Relaxed structures: InGa3AsSb3

In InGa3AsSb3, every Ga atom was replaced by B or Al. Each began in the structure of InGa3AsSb3, and the atoms and the lattice relaxed within its symmetry.

InGa3AsSb3 (P3m1), relaxed in LDA (GPAW):
{"group": "P3m1", "cell": {"a": 4.255, "c": 14.078}, "sites": [["As", "1b", "1/3", "2/3", 0.1906], ["Ga", "1b", "1/3", "2/3", 0.0159], ["Ga", "1b", "1/3", "2/3", 0.4902], ["Ga", "1c", "2/3", "1/3", 0.2403], ["In", "1c", "2/3", "1/3", 0.7565], ["Sb", "1b", "1/3", "2/3", 0.6758], ["Sb", "1c", "2/3", "1/3", 0.4277], ["Sb", "1c", "2/3", "1/3", 0.9527]]}

InGa3AsSb3 (P3m1), relaxed in r2SCAN+SOC (our DFT code):
{"group": "P3m1", "cell": {"a": 4.317, "c": 14.3}, "sites": [["As", "1b", "1/3", "2/3", 0.1901], ["Ga", "1b", "1/3", "2/3", 0.0169], ["Ga", "1b", "1/3", "2/3", 0.4901], ["Ga", "1c", "2/3", "1/3", 0.2402], ["In", "1c", "2/3", "1/3", 0.7564], ["Sb", "1b", "1/3", "2/3", 0.6754], ["Sb", "1c", "2/3", "1/3", 0.4275], ["Sb", "1c", "2/3", "1/3", 0.9533]]}

InGa3AsSb3 (P3m1), relaxed in HSE06 (our DFT code):
{"group": "P3m1", "cell": {"a": 4.323, "c": 14.295}, "sites": [["As", "1b", "1/3", "2/3", 0.1902], ["Ga", "1b", "1/3", "2/3", 0.0165], ["Ga", "1b", "1/3", "2/3", 0.4903], ["Ga", "1c", "2/3", "1/3", 0.2402], ["In", "1c", "2/3", "1/3", 0.7561], ["Sb", "1b", "1/3", "2/3", 0.6759], ["Sb", "1c", "2/3", "1/3", 0.4277], ["Sb", "1c", "2/3", "1/3", 0.9529]]}

InGa3AsSb3 (P3m1), relaxed in vdW-DF-C09 (SIESTA):
{"group": "P3m1", "cell": {"a": 4.341, "c": 14.371}, "sites": [["As", "1b", "1/3", "2/3", 0.1904], ["Ga", "1b", "1/3", "2/3", 0.0163], ["Ga", "1b", "1/3", "2/3", 0.49], ["Ga", "1c", "2/3", "1/3", 0.2401], ["In", "1c", "2/3", "1/3", 0.7568], ["Sb", "1b", "1/3", "2/3", 0.6756], ["Sb", "1c", "2/3", "1/3", 0.4275], ["Sb", "1c", "2/3", "1/3", 0.953]]}

InB3AsSb3 (P3m1), unstable to distortion according to a learned potential, relaxed in PBEsol (our DFT code):
{"group": "P3m1", "cell": {"a": 3.472, "c": 15.479}, "sites": [["As", "1b", "1/3", "2/3", 0.1999], ["B", "1b", "1/3", "2/3", 0.0681], ["B", "1b", "1/3", "2/3", 0.4478], ["B", "1c", "2/3", "1/3", 0.244], ["In", "1c", "2/3", "1/3", 0.8035], ["Sb", "1b", "1/3", "2/3", 0.5919], ["Sb", "1c", "2/3", "1/3", 0.0034], ["Sb", "1c", "2/3", "1/3", 0.3912]]}

InB3AsSb3 (P3m1), unstable to distortion according to a learned potential, relaxed in LDA (GPAW):
{"group": "P3m1", "cell": {"a": 3.442, "c": 15.232}, "sites": [["As", "1b", "1/3", "2/3", 0.1993], ["B", "1b", "1/3", "2/3", 0.0661], ["B", "1b", "1/3", "2/3", 0.449], ["B", "1c", "2/3", "1/3", 0.244], ["In", "1c", "2/3", "1/3", 0.803], ["Sb", "1b", "1/3", "2/3", 0.5942], ["Sb", "1c", "2/3", "1/3", 0.0021], ["Sb", "1c", "2/3", "1/3", 0.3921]]}

InB3AsSb3 (P3m1), unstable to distortion according to a learned potential, relaxed in r2SCAN+SOC (our DFT code):
{"group": "P3m1", "cell": {"a": 3.503, "c": 15.796}, "sites": [["As", "1b", "1/3", "2/3", 0.1995], ["B", "1b", "1/3", "2/3", 0.0696], ["B", "1b", "1/3", "2/3", 0.4427], ["B", "1c", "2/3", "1/3", 0.2429], ["In", "1c", "2/3", "1/3", 0.8142], ["Sb", "1b", "1/3", "2/3", 0.5842], ["Sb", "1c", "2/3", "1/3", 0.0087], ["Sb", "1c", "2/3", "1/3", 0.388]]}

InB3AsSb3 (P3m1), unstable to distortion according to a learned potential, relaxed in HSE06 (our DFT code):
{"group": "P3m1", "cell": {"a": 3.492, "c": 15.6}, "sites": [["As", "1b", "1/3", "2/3", 0.1995], ["B", "1b", "1/3", "2/3", 0.0678], ["B", "1b", "1/3", "2/3", 0.4443], ["B", "1c", "2/3", "1/3", 0.2428], ["In", "1c", "2/3", "1/3", 0.8115], ["Sb", "1b", "1/3", "2/3", 0.5869], ["Sb", "1c", "2/3", "1/3", 0.0078], ["Sb", "1c", "2/3", "1/3", 0.3892]]}

InB3AsSb3 (P3m1), unstable to distortion according to a learned potential, relaxed in vdW-DF-C09 (SIESTA):
{"group": "P3m1", "cell": {"a": 3.513, "c": 15.624}, "sites": [["As", "1b", "1/3", "2/3", 0.2], ["B", "1b", "1/3", "2/3", 0.0674], ["B", "1b", "1/3", "2/3", 0.4483], ["B", "1c", "2/3", "1/3", 0.2444], ["In", "1c", "2/3", "1/3", 0.8025], ["Sb", "1b", "1/3", "2/3", 0.5931], ["Sb", "1c", "2/3", "1/3", 0.0025], ["Sb", "1c", "2/3", "1/3", 0.3917]]}

InAl3AsSb3 (P3m1), relaxed in r2SCAN (our DFT code):
{"group": "P3m1", "cell": {"a": 4.333, "c": 14.318}, "sites": [["Al", "1b", "1/3", "2/3", 0.0169], ["Al", "1b", "1/3", "2/3", 0.4905], ["Al", "1c", "2/3", "1/3", 0.2396], ["As", "1b", "1/3", "2/3", 0.1903], ["In", "1c", "2/3", "1/3", 0.7562], ["Sb", "1b", "1/3", "2/3", 0.6765], ["Sb", "1c", "2/3", "1/3", 0.4269], ["Sb", "1c", "2/3", "1/3", 0.9528]]}

InAl3AsSb3 (P3m1), relaxed in PBEsol (our DFT code):
{"group": "P3m1", "cell": {"a": 4.321, "c": 14.243}, "sites": [["Al", "1b", "1/3", "2/3", 0.0172], ["Al", "1b", "1/3", "2/3", 0.4901], ["Al", "1c", "2/3", "1/3", 0.2385], ["As", "1b", "1/3", "2/3", 0.1911], ["In", "1c", "2/3", "1/3", 0.7567], ["Sb", "1b", "1/3", "2/3", 0.6767], ["Sb", "1c", "2/3", "1/3", 0.4266], ["Sb", "1c", "2/3", "1/3", 0.9531]]}

InAl3AsSb3 (P3m1), relaxed in LDA (GPAW):
{"group": "P3m1", "cell": {"a": 4.277, "c": 14.103}, "sites": [["Al", "1b", "1/3", "2/3", 0.0165], ["Al", "1b", "1/3", "2/3", 0.4905], ["Al", "1c", "2/3", "1/3", 0.2388], ["As", "1b", "1/3", "2/3", 0.1909], ["In", "1c", "2/3", "1/3", 0.7566], ["Sb", "1b", "1/3", "2/3", 0.6772], ["Sb", "1c", "2/3", "1/3", 0.4269], ["Sb", "1c", "2/3", "1/3", 0.9524]]}

InAl3AsSb3 (P3m1), relaxed in r2SCAN+SOC (our DFT code):
{"group": "P3m1", "cell": {"a": 4.332, "c": 14.32}, "sites": [["Al", "1b", "1/3", "2/3", 0.0171], ["Al", "1b", "1/3", "2/3", 0.4903], ["Al", "1c", "2/3", "1/3", 0.2393], ["As", "1b", "1/3", "2/3", 0.1904], ["In", "1c", "2/3", "1/3", 0.7565], ["Sb", "1b", "1/3", "2/3", 0.6764], ["Sb", "1c", "2/3", "1/3", 0.4268], ["Sb", "1c", "2/3", "1/3", 0.953]]}

InAl3AsSb3 (P3m1), relaxed in HSE06 (our DFT code):
{"group": "P3m1", "cell": {"a": 4.33, "c": 14.293}, "sites": [["Al", "1b", "1/3", "2/3", 0.0167], ["Al", "1b", "1/3", "2/3", 0.4905], ["Al", "1c", "2/3", "1/3", 0.2397], ["As", "1b", "1/3", "2/3", 0.1904], ["In", "1c", "2/3", "1/3", 0.7559], ["Sb", "1b", "1/3", "2/3", 0.6767], ["Sb", "1c", "2/3", "1/3", 0.4271], ["Sb", "1c", "2/3", "1/3", 0.9528]]}

InAl3AsSb3 (P3m1), relaxed in vdW-DF-C09 (SIESTA):
{"group": "P3m1", "cell": {"a": 4.349, "c": 14.373}, "sites": [["Al", "1b", "1/3", "2/3", 0.0167], ["Al", "1b", "1/3", "2/3", 0.4903], ["Al", "1c", "2/3", "1/3", 0.2391], ["As", "1b", "1/3", "2/3", 0.1907], ["In", "1c", "2/3", "1/3", 0.7567], ["Sb", "1b", "1/3", "2/3", 0.6766], ["Sb", "1c", "2/3", "1/3", 0.4268], ["Sb", "1c", "2/3", "1/3", 0.9529]]}

InAl3AsSb3 (P3m1), held on the lattice of InGa3AsSb3, relaxed in r2SCAN (our DFT code):
{"group": "P3m1", "cell": {"a": 4.318, "c": 14.299}, "sites": [["Al", "1b", "1/3", "2/3", 0.0171], ["Al", "1b", "1/3", "2/3", 0.4905], ["Al", "1c", "2/3", "1/3", 0.2395], ["As", "1b", "1/3", "2/3", 0.1904], ["In", "1c", "2/3", "1/3", 0.7564], ["Sb", "1b", "1/3", "2/3", 0.6763], ["Sb", "1c", "2/3", "1/3", 0.4267], ["Sb", "1c", "2/3", "1/3", 0.9528]]}

InAl3AsSb3 (P3m1), held on the lattice of InGa3AsSb3, relaxed in PBEsol (our DFT code):
{"group": "P3m1", "cell": {"a": 4.302, "c": 14.233}, "sites": [["Al", "1b", "1/3", "2/3", 0.0174], ["Al", "1b", "1/3", "2/3", 0.4901], ["Al", "1c", "2/3", "1/3", 0.2385], ["As", "1b", "1/3", "2/3", 0.1911], ["In", "1c", "2/3", "1/3", 0.757], ["Sb", "1b", "1/3", "2/3", 0.6763], ["Sb", "1c", "2/3", "1/3", 0.4263], ["Sb", "1c", "2/3", "1/3", 0.9531]]}

InAl3AsSb3 (P3m1), held on the lattice of InGa3AsSb3, relaxed in LDA (GPAW):
{"group": "P3m1", "cell": {"a": 4.256, "c": 14.076}, "sites": [["Al", "1b", "1/3", "2/3", 0.0167], ["Al", "1b", "1/3", "2/3", 0.4906], ["Al", "1c", "2/3", "1/3", 0.2388], ["As", "1b", "1/3", "2/3", 0.1909], ["In", "1c", "2/3", "1/3", 0.7568], ["Sb", "1b", "1/3", "2/3", 0.677], ["Sb", "1c", "2/3", "1/3", 0.4267], ["Sb", "1c", "2/3", "1/3", 0.9523]]}

InAl3AsSb3 (P3m1), held on the lattice of InGa3AsSb3, relaxed in r2SCAN+SOC (our DFT code):
{"group": "P3m1", "cell": {"a": 4.317, "c": 14.3}, "sites": [["Al", "1b", "1/3", "2/3", 0.0173], ["Al", "1b", "1/3", "2/3", 0.4903], ["Al", "1c", "2/3", "1/3", 0.2393], ["As", "1b", "1/3", "2/3", 0.1905], ["In", "1c", "2/3", "1/3", 0.7567], ["Sb", "1b", "1/3", "2/3", 0.6762], ["Sb", "1c", "2/3", "1/3", 0.4266], ["Sb", "1c", "2/3", "1/3", 0.953]]}

InAl3AsSb3 (P3m1), held on the lattice of InGa3AsSb3, relaxed in HSE06 (our DFT code):
{"group": "P3m1", "cell": {"a": 4.323, "c": 14.293}, "sites": [["Al", "1b", "1/3", "2/3", 0.0167], ["Al", "1b", "1/3", "2/3", 0.4906], ["Al", "1c", "2/3", "1/3", 0.2397], ["As", "1b", "1/3", "2/3", 0.1904], ["In", "1c", "2/3", "1/3", 0.756], ["Sb", "1b", "1/3", "2/3", 0.6766], ["Sb", "1c", "2/3", "1/3", 0.4271], ["Sb", "1c", "2/3", "1/3", 0.9527]]}

InAl3AsSb3 (P3m1), held on the lattice of InGa3AsSb3, relaxed in vdW-DF-C09 (SIESTA):
{"group": "P3m1", "cell": {"a": 4.341, "c": 14.37}, "sites": [["Al", "1b", "1/3", "2/3", 0.0168], ["Al", "1b", "1/3", "2/3", 0.4903], ["Al", "1c", "2/3", "1/3", 0.2391], ["As", "1b", "1/3", "2/3", 0.1907], ["In", "1c", "2/3", "1/3", 0.7569], ["Sb", "1b", "1/3", "2/3", 0.6765], ["Sb", "1c", "2/3", "1/3", 0.4267], ["Sb", "1c", "2/3", "1/3", 0.9529]]}
